Relaxed structures: Ge2STe

In Ge2STe, one Ge atom in 16 (site 4 of 4) was replaced by C, Cu or In. All runs used one cell of 32 atoms, in which the atoms and the lattice relaxed.

C substituting for Ge (site 4 of 4) in Ge2STe (Cm), 1 in 16, relaxed in PBEsol (GPAW):
32
Lattice="0 -7.9089 0 -7.1304 -3.9545 -0.0785 -4.3052 0 -12.7687" pbc="T T T"
Ge -7.842 -5.869 -12.732
Ge -7.842 -2.04 -12.732
Ge -4.288 -7.909 -12.518
Te -9.316 -7.909 -11.06
Te -5.727 -5.805 -10.889
Te -9.266 -3.954 -10.918
Te -5.727 -2.103 -10.889
C -6.073 -3.954 -9.531
Ge -6.827 -7.909 -9.266
Ge -3.146 -5.87 -9.194
Ge -3.146 -2.039 -9.194
S -4.97 -3.954 -8.18
S -8.302 -9.809 -7.818
S -4.845 -7.909 -7.787
S -8.302 -6.009 -7.818
Ge -9.163 -7.909 -6.456
Ge -9.243 -3.954 -6.478
Ge -5.772 -9.766 -6.425
Ge -5.772 -6.052 -6.425
S -7.142 -7.909 -4.989
S -3.777 -6.003 -4.939
S -7.319 -3.954 -4.927
S -3.777 -1.906 -4.939
Ge -4.628 -3.954 -3.629
Ge -8.192 -9.953 -3.537
Ge -4.666 -7.909 -3.486
Ge -8.192 -5.865 -3.537
Te -2.542 -3.954 -1.757
Te -6.092 -9.94 -1.744
Te -2.514 -7.909 -1.686
Te -6.092 -5.878 -1.744
Ge -7.136 -7.909 -0.147

Cu substituting for Ge (site 4 of 4) in Ge2STe (Cm), 1 in 16, relaxed in PBEsol (GPAW):
32
Lattice="0 -7.8769 0 -7.1348 -3.9384 -0.073 -4.2989 0 -12.86" pbc="T T T"
Ge -4.346 -3.938 -12.833
Ge -4.299 -7.877 -12.715
Te -9.325 -7.877 -11.101
Te -5.815 -5.921 -11.077
Te -5.815 -1.956 -11.077
Te -9.23 -3.938 -11.048
Cu -5.994 -3.938 -9.54
Ge -6.771 -7.877 -9.343
Ge -3.191 -5.927 -9.316
Ge -3.191 -1.95 -9.316
S -8.382 -9.838 -7.873
S -8.382 -5.915 -7.873
S -4.765 -7.877 -7.836
S -4.72 -3.938 -7.749
Ge -9.258 -7.877 -6.486
Ge -5.655 -5.873 -6.469
Ge -9.226 -3.938 -6.527
Ge -5.655 -2.004 -6.469
S -7.238 -7.877 -4.954
S -7.244 -3.938 -4.991
S -3.739 -5.91 -4.907
S -3.739 -1.966 -4.907
Ge -8.184 -9.831 -3.623
Ge -8.184 -5.923 -3.623
Ge -4.67 -3.938 -3.575
Ge -4.685 -7.877 -3.533
Te -2.528 -3.938 -1.765
Te -6.121 -9.853 -1.747
Te -2.516 -7.877 -1.734
Te -6.121 -5.9 -1.747
Ge -3.593 -9.836 -0.064
Ge -3.593 -5.918 -0.064

In substituting for Ge (site 4 of 4) in Ge2STe (Cm), 1 in 16, relaxed in PBEsol (GPAW):
32
Lattice="0 -7.9462 0 -7.1234 -3.9731 -0.1165 -4.3669 0 -12.9663" pbc="T T T"
Ge -11.46 -7.946 -13.067
Ge -4.424 -7.946 -12.912
Te -9.386 -3.973 -11.256
Te -9.352 -7.946 -11.241
Te -5.781 -5.988 -11.237
Te -5.781 -1.959 -11.237
Ge -6.752 -7.946 -9.458
Ge -3.257 -5.958 -9.387
Ge -3.257 -1.988 -9.387
In -6.904 -3.973 -9.341
S -8.416 -9.93 -7.959
S -8.416 -5.962 -7.959
S -4.777 -7.946 -7.941
S -4.684 -3.973 -7.822
Ge -5.614 -5.947 -6.495
Ge -9.268 -3.973 -6.536
Ge -5.614 -2 -6.495
Ge -2.17 -3.973 -6.442
S -7.257 -7.946 -5.058
S -7.259 -3.973 -5.088
S -3.682 -5.967 -4.975
S -3.682 -1.98 -4.975
Ge -8.161 -9.915 -3.7
Ge -8.161 -5.978 -3.7
Ge -4.662 -7.946 -3.58
Ge -4.621 -3.973 -3.587
Te -6.069 -9.946 -1.85
Te -2.514 -7.946 -1.802
Te -6.069 -5.947 -1.85
Te -2.497 -3.973 -1.791
Ge -3.56 -9.923 -0.083
Ge -3.56 -5.97 -0.083
